Relaxed structures: Sc7InN8

One point defect at a time was put into Sc7InN8: N vacancy (site 2 of 5); N vacancy (site 5 of 5); In-on-Sc antisite (site 1 of 4). The perfect cell has 32 atoms. Its lattice was held, and the atoms relaxed.

Sc7InN8 (Pmmm), relaxed in r2SCAN+D3(BJ)-ATM:
{"group": "Pmmm", "cell": {"a": 3.191, "b": 4.508, "c": 12.736}, "sites": [["In", "1a", 0, 0, 0], ["N", "1e", 0, 0.5, 0], ["N", "1g", 0, 0.5, 0.5], ["N", "2r", 0, 0.5, 0.2503], ["N", "2s", 0.5, 0, 0.1315], ["N", "2s", 0.5, 0, 0.3762], ["Sc", "1c", 0, 0, 0.5], ["Sc", "2q", 0, 0, 0.2514], ["Sc", "2t", 0.5, 0.5, 0.1264], ["Sc", "2t", 0.5, 0.5, 0.3757]]}

A neutral N vacancy (site 2 of 5) in Sc7InN8 (Pmmm), 32-atom cell, relaxed in r2SCAN:
31
Lattice="-3.1991 4.5196 0 -3.1991 -4.5196 0 3.1991 0 12.7685" pbc="T T T"
N -3.199 -2.26 0.031
N -3.199 2.26 0.017
Sc -1.559 -2.26 1.526
Sc -1.641 2.26 1.526
N -4.799 0 1.689
N -1.6 0 1.689
Sc 0 -0.101 3.225
Sc -3.199 0.101 3.225
N -3.199 2.26 3.189
N -4.799 0 4.785
N -1.6 0 4.785
Sc -1.564 -2.26 4.883
Sc -1.635 2.26 4.883
N -3.199 -2.26 6.372
Sc -3.199 -0.019 6.396
Sc 0 0.019 6.396
N -3.199 2.26 6.373
Sc -1.599 -2.26 7.983
N -1.6 0 7.975
N 1.6 0 7.975
Sc -1.6 2.26 7.983
Sc -3.199 -0.001 9.546
Sc 0 0.001 9.546
N 0 -2.26 9.581
N 0 2.26 9.58
Sc -1.598 -2.26 11.11
N -1.6 0 11.108
N 1.6 0 11.108
Sc -1.601 2.26 11.11
In 0 -4.505 12.752
In 0 -0.014 12.752

A neutral N vacancy (site 2 of 5) in Sc7InN8 (Pmmm), 32-atom cell, relaxed in PBEsol:
31
Lattice="-3.1794 4.4906 0 -3.1794 -4.4906 0 3.1794 0 12.6899" pbc="T T T"
N -3.179 -2.245 0.03
N -3.179 2.245 0.018
Sc -1.549 -2.245 1.518
Sc -1.631 2.245 1.518
N -4.769 0 1.692
N -1.59 0 1.692
Sc 0 -0.1 3.209
Sc -3.179 0.1 3.209
N -3.179 2.245 3.172
N -4.769 0 4.758
N -1.59 0 4.758
Sc -1.554 -2.245 4.854
Sc -1.625 2.245 4.854
N -3.179 -2.245 6.334
N -3.179 2.245 6.332
Sc -3.179 -0.019 6.358
Sc 0 0.019 6.358
Sc -1.589 -2.245 7.933
N -1.59 0 7.924
N 1.59 0 7.924
Sc -1.59 2.245 7.933
N 0 -2.245 9.521
Sc -3.179 -0.001 9.484
Sc 0 0.001 9.484
N 0 2.245 9.519
Sc -1.588 -2.245 11.038
N -1.59 0 11.027
N 1.59 0 11.027
Sc -1.591 2.245 11.038
In 0 -4.478 12.673
In 0 -0.013 12.673

A neutral N vacancy (site 2 of 5) in Sc7InN8 (Pmmm), 32-atom cell, relaxed in r2SCAN+D3(BJ)-ATM:
31
Lattice="-3.1913 4.5083 0 -3.1913 -4.5083 0 3.1913 0 12.736" pbc="T T T"
N -3.191 -2.254 0.031
N -3.191 2.254 0.017
Sc -1.556 -2.254 1.524
Sc -1.636 2.254 1.524
N -4.787 0 1.685
N -1.596 0 1.685
Sc 0 -0.098 3.217
Sc -3.191 0.098 3.217
N -3.191 2.254 3.181
N -4.787 0 4.773
N -1.596 0 4.773
Sc -1.561 -2.254 4.868
Sc -1.63 2.254 4.868
N -3.191 -2.254 6.355
Sc -3.191 -0.018 6.38
Sc 0 0.018 6.38
N -3.191 2.254 6.356
Sc -1.595 -2.254 7.963
N -1.596 0 7.954
N 1.596 0 7.954
Sc -1.596 2.254 7.963
Sc -3.191 -0.001 9.521
Sc 0 0.001 9.521
N 0 -2.254 9.557
N 0 2.254 9.555
Sc -1.594 -2.254 11.083
N -1.596 0 11.079
N 1.596 0 11.079
Sc -1.597 2.254 11.083
In 0 -4.495 12.72
In 0 -0.014 12.72

A neutral N vacancy (site 5 of 5) in Sc7InN8 (Pmmm), 32-atom cell, relaxed in r2SCAN:
31
Lattice="-3.1991 4.5196 0 -3.1991 -4.5196 0 3.1991 0 12.7685" pbc="T T T"
Sc -1.6 -2.277 1.642
N -4.799 0 1.634
Sc -1.6 2.277 1.642
N -1.6 0 1.716
N -3.199 -2.26 3.188
Sc -3.196 0 3.22
Sc -0.003 0 3.22
N -3.199 2.26 3.188
Sc -1.6 -2.262 4.808
N -4.799 0 4.812
N -1.6 0 4.815
Sc -1.6 2.262 4.808
N 0 -2.26 6.396
Sc -3.196 0 6.356
Sc -0.004 0 6.356
N 0 2.26 6.396
Sc -1.6 -2.287 7.966
N -1.6 0 7.994
N 1.6 0 8.019
Sc -1.6 2.287 7.966
Sc -3.142 0 9.467
Sc -0.057 0 9.467
N 0 -2.26 9.615
N 0 2.26 9.615
N -1.6 0 11.062
Sc -1.6 -2.136 11.179
Sc -1.6 2.136 11.179
N 0 -2.26 12.751
In 0.068 0 12.766
In 3.131 0 12.766
N 0 2.26 12.751

A neutral N vacancy (site 5 of 5) in Sc7InN8 (Pmmm), 32-atom cell, relaxed in PBEsol:
31
Lattice="-3.1794 4.4906 0 -3.1794 -4.4906 0 3.1794 0 12.6899" pbc="T T T"
Sc -1.59 -2.261 1.634
N -4.769 0 1.632
Sc -1.59 2.261 1.634
N -1.59 0 1.719
N -3.179 -2.245 3.17
Sc -3.177 0 3.202
Sc -0.002 0 3.202
N -3.179 2.245 3.17
Sc -1.59 -2.247 4.779
N -4.769 0 4.785
N -1.59 0 4.788
Sc -1.59 2.247 4.779
Sc -3.176 0 6.317
Sc -0.003 0 6.317
N 0 -2.245 6.357
N 0 2.245 6.357
Sc -1.59 -2.272 7.915
N -1.59 0 7.943
Sc -1.59 2.272 7.915
N 1.59 0 7.967
Sc -3.124 0 9.407
Sc -0.055 0 9.407
N 0 -2.245 9.556
N 0 2.245 9.556
N -1.59 0 10.978
Sc -1.59 -2.123 11.108
Sc -1.59 2.123 11.108
N 0 -2.245 12.671
In 0.07 0 12.683
In 3.11 0 12.683
N 0 2.245 12.671

A neutral N vacancy (site 5 of 5) in Sc7InN8 (Pmmm), 32-atom cell, relaxed in r2SCAN+D3(BJ)-ATM:
31
Lattice="-3.1913 4.5083 0 -3.1913 -4.5083 0 3.1913 0 12.736" pbc="T T T"
Sc -1.596 -2.271 1.638
N -4.787 0 1.628
Sc -1.596 2.271 1.638
N -1.596 0 1.71
N -3.191 -2.254 3.18
Sc -3.189 0 3.212
Sc -0.003 0 3.212
N -3.191 2.254 3.18
Sc -1.596 -2.256 4.795
N -4.787 0 4.799
N -1.596 0 4.802
Sc -1.596 2.256 4.795
Sc -3.188 0 6.341
Sc -0.003 0 6.341
N 0 -2.254 6.38
N 0 2.254 6.38
Sc -1.596 -2.281 7.945
Sc -1.596 2.281 7.945
N -1.596 0 7.973
N 1.596 0 7.998
Sc -3.136 0 9.445
Sc -0.055 0 9.445
N 0 -2.254 9.592
N 0 2.254 9.592
N -1.596 0 11.035
Sc -1.596 -2.134 11.151
Sc -1.596 2.134 11.151
N 0 -2.254 12.718
In 0.068 0 12.731
In 3.124 0 12.731
N 0 2.254 12.718

A neutral In-on-Sc antisite (site 1 of 4) in Sc7InN8 (Pmmm), 32-atom cell, relaxed in r2SCAN:
32
Lattice="-3.1991 4.5196 0 -3.1991 -4.5196 0 3.1991 0 12.7685" pbc="T T T"
N -3.199 -2.259 0.004
In -3.199 0 0.013
In 0 0 0.028
N -3.199 2.259 0.004
Sc -1.6 -2.26 1.619
Sc -1.6 2.26 1.619
N -4.799 0 1.688
N -1.6 0 1.688
N -3.199 -2.259 3.197
Sc -3.199 0 3.212
Sc 0 0 3.211
N -3.199 2.259 3.197
Sc -1.6 -2.26 4.792
N -4.799 0 4.794
N -1.599 0 4.794
Sc -1.6 2.26 4.792
N 0 -2.248 6.382
Sc -3.199 0 6.378
Sc 0 0 6.37
N 0 2.248 6.382
N -1.633 0 7.915
N 1.633 0 7.915
Sc -1.6 -2.26 7.962
Sc -1.6 2.26 7.962
In 0 0 9.527
N 0 -2.327 9.57
Sc -3.199 0 9.568
N 0 2.327 9.57
N -1.615 0 11.138
N 1.615 0 11.138
Sc -1.6 -2.26 11.166
Sc -1.6 2.26 11.166

A neutral In-on-Sc antisite (site 1 of 4) in Sc7InN8 (Pmmm), 32-atom cell, relaxed in PBEsol:
32
Lattice="-3.1794 4.4906 0 -3.1794 -4.4906 0 3.1794 0 12.6899" pbc="T T T"
N -3.179 -2.245 0.004
In -3.179 0 0.015
In 0 0 0.033
N -3.179 2.245 0.004
Sc -1.59 -2.245 1.612
Sc -1.59 2.245 1.612
N -4.769 0 1.691
N -1.59 0 1.691
N -3.179 -2.245 3.179
Sc -3.179 0 3.196
Sc 0 0 3.196
N -3.179 2.245 3.179
Sc -1.59 -2.245 4.763
N -4.769 0 4.765
N -1.589 0 4.765
Sc -1.59 2.245 4.763
N 0 -2.233 6.343
Sc -3.179 0 6.337
Sc 0 0 6.329
N 0 2.233 6.343
Sc -1.59 -2.245 7.91
N -1.628 0 7.857
N 1.628 0 7.857
Sc -1.59 2.245 7.91
N 0 -2.32 9.51
Sc -3.179 0 9.506
In 0 0 9.458
N 0 2.32 9.51
Sc -1.59 -2.245 11.096
N -1.607 0 11.063
N 1.607 0 11.063
Sc -1.59 2.245 11.096

A neutral In-on-Sc antisite (site 1 of 4) in Sc7InN8 (Pmmm), 32-atom cell, relaxed in r2SCAN+D3(BJ)-ATM:
32
Lattice="-3.1913 4.5083 0 -3.1913 -4.5083 0 3.1913 0 12.736" pbc="T T T"
N -3.191 -2.254 0.004
In -3.191 0 0.013
In 0 0 0.027
N -3.191 2.254 0.004
Sc -1.596 -2.254 1.615
Sc -1.596 2.254 1.615
N -4.787 0 1.684
N -1.596 0 1.684
N -3.191 -2.254 3.189
Sc -3.191 0 3.204
Sc 0 0 3.203
N -3.191 2.254 3.189
Sc -1.596 -2.254 4.78
N -4.787 0 4.781
N -1.595 0 4.781
Sc -1.596 2.254 4.78
N 0 -2.243 6.366
Sc -3.191 0 6.362
Sc 0 0 6.354
N 0 2.243 6.366
Sc -1.596 -2.254 7.942
N -1.629 0 7.895
N 1.629 0 7.895
Sc -1.596 2.254 7.942
N 0 -2.321 9.546
Sc -3.191 0 9.543
In 0 0 9.502
N 0 2.321 9.546
Sc -1.596 -2.254 11.138
N -1.611 0 11.109
N 1.611 0 11.109
Sc -1.596 2.254 11.138
